Relaxed structures: Nb2CN

A uniaxial stress strained Nb2CN along [0001]. Positive strain is tensile. Indices refer to the conventional cell of the ordered crystal (R-3m). On the cubic axes of the simpler crystal in which C and N aren't told apart, [0001] is of the type <111>. The atoms and the rest of the lattice relaxed, so that the only stress is the imposed one.

Nb2CN (R-3m), relaxed in PBE (our DFT code):
{"group": "R-3m", "cell": {"a": 3.154, "c": 15.501}, "sites": [["C", "3b", 0, 0, 0.5], ["N", "3a", 0, 0, 0], ["Nb", "6c", 0, 0, 0.2438]]}

Nb2CN (R-3m), relaxed in PBEsol (VASP):
{"group": "R-3m", "cell": {"a": 3.146, "c": 15.455}, "sites": [["C", "3b", 0, 0, 0.5], ["N", "3a", 0, 0, 0], ["Nb", "6c", 0, 0, 0.244]]}

Nb2CN (R-3m), -0.8% uniaxial strain along [0001], relaxed in PBE (our DFT code):
{"group": "R-3m", "cell": {"a": 3.161, "c": 15.377}, "sites": [["C", "3b", 0, 0, 0.5], ["N", "3a", 0, 0, 0], ["Nb", "6c", 0, 0, 0.2439]]}

Nb2CN (R-3m), -0.8% uniaxial strain along [0001], relaxed in PBEsol (VASP):
{"group": "R-3m", "cell": {"a": 3.153, "c": 15.331}, "sites": [["C", "3b", 0, 0, 0.5], ["N", "3a", 0, 0, 0], ["Nb", "6c", 0, 0, 0.2441]]}

Nb2CN (R-3m), +0.8% uniaxial strain along [0001], relaxed in PBE (our DFT code):
{"group": "R-3m", "cell": {"a": 3.148, "c": 15.625}, "sites": [["C", "3b", 0, 0, 0.5], ["N", "3a", 0, 0, 0], ["Nb", "6c", 0, 0, 0.2436]]}

Nb2CN (R-3m), +0.8% uniaxial strain along [0001], relaxed in PBEsol (VASP):
{"group": "R-3m", "cell": {"a": 3.14, "c": 15.579}, "sites": [["C", "3b", 0, 0, 0.5], ["N", "3a", 0, 0, 0], ["Nb", "6c", 0, 0, 0.2438]]}

Nb2CN (R-3m), +1.6% uniaxial strain along [0001], relaxed in PBE (our DFT code):
{"group": "R-3m", "cell": {"a": 3.142, "c": 15.749}, "sites": [["C", "3b", 0, 0, 0.5], ["N", "3a", 0, 0, 0], ["Nb", "6c", 0, 0, 0.2435]]}

Nb2CN (R-3m), +1.6% uniaxial strain along [0001], relaxed in PBEsol (VASP):
{"group": "R-3m", "cell": {"a": 3.133, "c": 15.702}, "sites": [["C", "3b", 0, 0, 0.5], ["N", "3a", 0, 0, 0], ["Nb", "6c", 0, 0, 0.2437]]}

Nb2CN (R-3m), +1.6% uniaxial strain along [0001], relaxed in r2SCAN (our DFT code):
{"group": "R-3m", "cell": {"a": 3.137, "c": 15.717}, "sites": [["C", "3b", 0, 0, 0.5], ["N", "3a", 0, 0, 0], ["Nb", "6c", 0, 0, 0.2433]]}

Nb2CN (R-3m), +1.6% uniaxial strain along [0001], other dimensions held, relaxed in PBE (our DFT code):
{"group": "R-3m", "cell": {"a": 3.154, "c": 15.749}, "sites": [["C", "3b", 0, 0, 0.5], ["N", "3a", 0, 0, 0], ["Nb", "6c", 0, 0, 0.2434]]}

Nb2CN (R-3m), +1.6% uniaxial strain along [0001], other dimensions held, relaxed in PBEsol (VASP):
{"group": "R-3m", "cell": {"a": 3.146, "c": 15.702}, "sites": [["C", "3b", 0, 0, 0.5], ["N", "3a", 0, 0, 0], ["Nb", "6c", 0, 0, 0.2436]]}
